Computed properties of Co4CuSi7 (P-43m)

This crystal was built from NiSi2 (Fm-3m) by replacing Ni by Co, then replacing 12.5% of the Si by Cu in an ordered pattern.

PBE: plane-wave DFT, gave the structure
MACE-MPA-0: machine-learned potential, relaxed for itself

Computing times, on virtual CPUs of a shared Intel Xeon (Granite Rapids) server
Method | k-points | One run
PBE | 6×6×6 | 47 s on 1 CPU
MACE-MPA-0 | n/a | under 1 s on 1 CPU
One run is the wall time to compute the 12-atom cell from scratch, at fixed geometry with those k-points, plus any analysis of its bands, orbitals and charges, which differs between methods.

The density of states is a broadened average over interpolated bands, and can be 20% or more from the value at the Fermi level itself. The properties listed below are for a state with no moment on Co.

The crystal is cubic (P-43m). Its primitive cell in extended XYZ format, in Å:
12
Lattice="0 -5.3785 0 -5.3785 0 0 0 0 -5.3785" pbc="T T T"
Cu -4.034 -4.034 -4.034
Si -1.345 -4.034 -1.345
Si -4.034 -1.345 -1.345
Si -1.345 -1.345 -4.034
Si -1.345 -1.345 -1.345
Si -4.034 -1.345 -4.034
Si -1.345 -4.034 -4.034
Si -4.034 -4.034 -1.345
Co -0.032 -0.032 -0.032
Co -2.657 -0.032 -2.657
Co -0.032 -2.657 -2.657
Co -2.657 -2.657 -0.032

Method | Formation energy (eV/atom) | Volume per atom (Å³) | Bulk modulus (GPa) | Density of states within 0.4 eV of E_F (states/eV per atom)
PBE | −0.352 | 12.97 | n/a | 0.48
MACE-MPA-0 | −0.377 | 12.98 | 173 | n/a

It has no band gap in PBE.

At 0 K, MACE-MPA-0 finds no imaginary vibration at the zone centre. Its PBE energy of mixing from CoSi2 and CoCu2 in the Fm-3m structure is −24 meV/atom.